Relaxed structures: PdGa5

Shear strain was applied to PdGa5 between [110] and [001]. The strain is the decrease of the right angle between them, in hundredths of a radian. Only the atoms relaxed in the strained cells.

PdGa5 (I4/mcm), +2.25% shear strain between [110] and [001], relaxed in r2SCAN (VASP):
{"group": "C2/m", "cell": {"a": 9.092, "b": 9.092, "c": 6.655, "beta": 131.79}, "sites": [["Ga", "4e", 0.25, 0.25, 0], ["Ga", "4i", 0.005, 0.5, 0.7217], ["Ga", "4i", 0.2142, 0, 0.7196], ["Ga", "8j", 0.1403, 0.1449, 0.2794], ["Pd", "4h", 0, 0.2496, 0.5]]}

PdGa5 (I4/mcm), +2.25% shear strain between [110] and [001], relaxed in PBEsol (GPAW):
{"group": "C2/m", "cell": {"a": 9.043, "b": 9.043, "c": 6.653, "beta": 131.52}, "sites": [["Ga", "4e", 0.25, 0.25, 0], ["Ga", "4i", 0.0061, 0.5, 0.7223], ["Ga", "4i", 0.2127, 0, 0.7201], ["Ga", "8j", 0.1401, 0.1461, 0.279], ["Pd", "4h", 0, 0.2498, 0.5]]}

PdGa5 (I4/mcm), +4.5% shear strain between [110] and [001], relaxed in r2SCAN (VASP):
{"group": "C2/m", "cell": {"a": 9.094, "b": 9.092, "c": 6.579, "beta": 131.08}, "sites": [["Ga", "4e", 0.25, 0.25, 0], ["Ga", "4i", 0.0053, 0.5, 0.7239], ["Ga", "4i", 0.2126, 0, 0.718], ["Ga", "8j", 0.1408, 0.1449, 0.2791], ["Pd", "4h", 0, 0.2494, 0.5]]}

PdGa5 (I4/mcm), +4.5% shear strain between [110] and [001], relaxed in PBEsol (GPAW):
{"group": "C2/m", "cell": {"a": 9.045, "b": 9.043, "c": 6.577, "beta": 130.81}, "sites": [["Ga", "4e", 0.25, 0.25, 0], ["Ga", "4i", 0.0056, 0.5, 0.724], ["Ga", "4i", 0.2109, 0, 0.719], ["Ga", "8j", 0.1407, 0.1461, 0.2788], ["Pd", "4h", 0, 0.2497, 0.5]]}

PdGa5 (I4/mcm), +6.75% shear strain between [110] and [001], relaxed in r2SCAN (VASP):
{"group": "C2/m", "cell": {"a": 9.097, "b": 9.092, "c": 6.504, "beta": 130.38}, "sites": [["Ga", "4e", 0.25, 0.25, 0], ["Ga", "4i", 0.0059, 0.5, 0.7264], ["Ga", "4i", 0.2114, 0, 0.7169], ["Ga", "8j", 0.1414, 0.1448, 0.2788], ["Pd", "4h", 0, 0.2493, 0.5]]}

PdGa5 (I4/mcm), +6.75% shear strain between [110] and [001], relaxed in PBEsol (GPAW):
{"group": "C2/m", "cell": {"a": 9.048, "b": 9.043, "c": 6.502, "beta": 130.1}, "sites": [["Ga", "4e", 0.25, 0.25, 0], ["Ga", "4i", 0.0052, 0.5, 0.726], ["Ga", "4i", 0.2091, 0, 0.718], ["Ga", "8j", 0.141, 0.146, 0.2786], ["Pd", "4h", 0, 0.2498, 0.5]]}
